Relaxed structures: As2Te3

In As2Te3, one Te atom in 18 (site 2 of 3) was replaced by P, S or I. All runs used one cell of 30 atoms, in which the atoms and the lattice relaxed.

P substituting for Te (site 2 of 3) in As2Te3 (C2/m), 1 in 18, relaxed in PBE+D3(BJ) (GPAW):
30
Lattice="-7.129 -5.9305 0.0839 7.129 -5.9305 -0.0839 -0.732 0 9.5254" pbc="T T T"
Te -1.752 -9.949 0.413
Te -1.752 -5.865 0.413
Te -1.787 -1.977 0.397
As 2.714 -7.907 1.297
As 2.774 -3.974 1.266
As -4.355 -5.911 1.35
Te 0.157 -7.907 2.696
Te -6.934 -5.89 2.842
Te 0.195 -3.994 2.758
Te 3.725 -5.956 3.24
Te -3.416 -7.907 3.251
Te -3.404 -3.928 3.323
As 1.276 -9.857 4.303
As 1.276 -5.957 4.303
As 1.288 -1.977 4.281
As -2.01 -9.906 5.283
As -2.01 -5.908 5.283
As -2.157 -1.977 5.305
Te 2.663 -3.956 6.249
P 2.883 -7.907 6.345
Te -4.466 -5.928 6.333
Te -0.886 -7.907 6.821
Te 6.199 -5.935 6.764
Te -0.93 -3.949 6.848
As 3.547 -6.129 7.937
As -3.582 -3.756 8.021
As -3.324 -7.907 8.308
Te 1.004 -9.848 9.065
Te 1.004 -5.966 9.065
Te 1.078 -1.977 9.119

P substituting for Te (site 2 of 3) in As2Te3 (C2/m), 1 in 18, relaxed in LDA (CP2K):
30
Lattice="-7.1775 -5.9256 0.0825 7.1775 -5.9256 -0.0825 -0.7343 0 9.5881" pbc="T T T"
Te -1.794 -9.932 0.384
Te -1.794 -5.869 0.384
Te -1.827 -1.975 0.368
As 2.744 -7.901 1.309
As 2.807 -3.973 1.286
As -4.371 -5.903 1.368
Te 0.212 -7.901 2.735
Te 0.248 -3.992 2.8
Te -6.929 -5.884 2.883
Te -3.424 -7.901 3.258
Te 3.76 -5.952 3.253
Te -3.418 -3.924 3.336
As 1.323 -9.85 4.331
As 1.323 -5.951 4.331
As 1.35 -1.975 4.313
As -2.06 -9.9 5.311
As -2.06 -5.902 5.311
As -2.214 -1.975 5.357
Te 2.676 -3.961 6.293
P 2.9 -7.901 6.411
Te -4.502 -5.915 6.375
Te -0.949 -7.901 6.843
Te 6.193 -5.927 6.792
Te -0.985 -3.949 6.875
As 3.568 -6.125 7.988
As -3.61 -3.751 8.071
As -3.38 -7.901 8.343
Te 1.044 -9.837 9.152
Te 1.044 -5.964 9.152
Te 1.11 -1.975 9.209

S substituting for Te (site 2 of 3) in As2Te3 (C2/m), 1 in 18, relaxed in PBE+D3(BJ) (GPAW):
30
Lattice="-7.078 -5.9954 0.1187 7.078 -5.9954 -0.1187 -0.7711 0 9.6136" pbc="T T T"
Te -1.78 -10.039 0.361
Te -1.78 -5.949 0.361
Te -1.751 -1.998 0.423
As 2.702 -7.994 1.309
As 2.714 -4.015 1.295
As -4.364 -5.978 1.413
Te 0.16 -7.994 2.684
Te 0.18 -4.009 2.788
Te -6.898 -5.983 2.907
Te 3.68 -6.008 3.216
Te -3.353 -7.994 3.288
Te -3.398 -3.984 3.335
As 1.241 -9.978 4.28
As 1.241 -6.009 4.28
As 1.331 -1.998 4.342
As -2.038 -10.004 5.326
As -2.038 -5.984 5.326
As -2.203 -1.998 5.421
Te 2.598 -4.024 6.277
S 2.883 -7.994 6.39
Te -4.48 -5.969 6.395
Te 6.128 -5.993 6.779
Te -0.936 -7.994 6.856
Te -0.95 -3.999 6.898
As 3.582 -6.063 8.144
As -3.478 -7.994 8.275
As -3.496 -3.93 8.262
Te 0.977 -9.965 9.18
Te 0.977 -6.023 9.18
Te 0.986 -1.998 9.212

S substituting for Te (site 2 of 3) in As2Te3 (C2/m), 1 in 18, relaxed in LDA (CP2K):
30
Lattice="-7.1305 -5.9827 0.1155 7.1305 -5.9827 -0.1155 -0.7715 0 9.6693" pbc="T T T"
Te -1.821 -10.019 0.327
Te -1.821 -5.934 0.327
Te -1.793 -1.994 0.388
As 2.74 -7.977 1.329
As 2.757 -4.011 1.312
As -4.374 -5.96 1.428
Te 0.218 -7.977 2.723
Te 0.24 -4.006 2.83
Te -6.89 -5.965 2.945
Te 3.724 -5.998 3.232
Te -3.356 -7.977 3.293
Te -3.407 -3.974 3.347
As 1.3 -9.959 4.313
As 1.3 -5.995 4.313
As 1.4 -1.994 4.369
As -2.094 -9.984 5.351
As -2.094 -5.97 5.351
As -2.266 -1.994 5.461
Te 2.607 -4.018 6.317
S 2.894 -7.977 6.444
Te -4.524 -5.954 6.433
Te 6.122 -5.978 6.804
Te -1 -7.977 6.877
Te -1.008 -3.993 6.919
As 3.589 -6.058 8.175
As -3.524 -7.977 8.313
As -3.541 -3.913 8.291
Te 1.015 -9.941 9.263
Te 1.015 -6.013 9.263
Te 1.021 -1.994 9.298

I substituting for Te (site 2 of 3) in As2Te3 (C2/m), 1 in 18, relaxed in PBE+D3(BJ) (GPAW):
30
Lattice="-7.0575 -5.9886 0.1711 7.0575 -5.9886 -0.1711 -0.8367 0 9.8164" pbc="T T T"
Te -1.762 -9.984 0.386
Te -1.762 -5.986 0.386
Te -1.764 -1.996 0.413
As 2.651 -7.985 1.331
As 2.732 -4.013 1.365
As -4.326 -5.968 1.536
Te 0.124 -7.985 2.671
Te 0.16 -3.963 2.778
Te -6.897 -6.018 2.949
Te 3.649 -6.012 3.246
Te -3.203 -7.985 3.43
Te -3.409 -3.969 3.418
As 1.187 -10.007 4.283
As 1.187 -5.963 4.283
As 1.187 -1.996 4.469
As -2.212 -9.94 5.413
As -2.212 -6.029 5.413
As -1.33 -1.996 5.445
I 2.54 -7.985 6.368
Te 2.42 -4.002 6.396
Te -4.638 -5.978 6.567
Te 6.102 -5.937 6.925
Te -1.099 -7.985 6.963
Te -0.955 -4.044 7.097
As 3.544 -5.987 8.379
As -3.649 -7.985 8.458
As -3.514 -3.994 8.55
Te 0.911 -9.988 9.447
Te 0.911 -5.982 9.447
Te 0.877 -1.996 9.435

I substituting for Te (site 2 of 3) in As2Te3 (C2/m), 1 in 18, relaxed in LDA (CP2K):
30
Lattice="-7.1022 -5.9821 0.1601 7.1022 -5.9821 -0.1601 -0.8259 0 9.8518" pbc="T T T"
Te -1.803 -9.974 0.351
Te -1.803 -5.978 0.351
Te -1.797 -1.994 0.376
As 2.698 -7.976 1.351
As 2.765 -4.008 1.385
As -4.337 -5.962 1.545
Te 0.186 -7.976 2.71
Te 0.214 -3.966 2.813
Te -6.889 -6.004 2.973
Te 3.695 -6.004 3.252
Te -3.224 -7.976 3.445
Te -3.407 -3.966 3.413
As 1.258 -9.992 4.31
As 1.258 -5.96 4.31
As 1.198 -1.994 4.503
As -2.265 -9.925 5.425
As -2.265 -6.028 5.425
As -1.315 -1.994 5.453
I 2.549 -7.976 6.396
Te 2.431 -4.001 6.431
Te -4.671 -5.969 6.591
Te 6.111 -5.927 6.941
Te -1.143 -7.976 6.96
Te -0.991 -4.043 7.101
As 3.554 -5.978 8.401
As -3.68 -7.976 8.476
As -3.549 -3.992 8.561
Te 0.956 -9.977 9.513
Te 0.956 -5.976 9.513
Te 0.92 -1.994 9.502
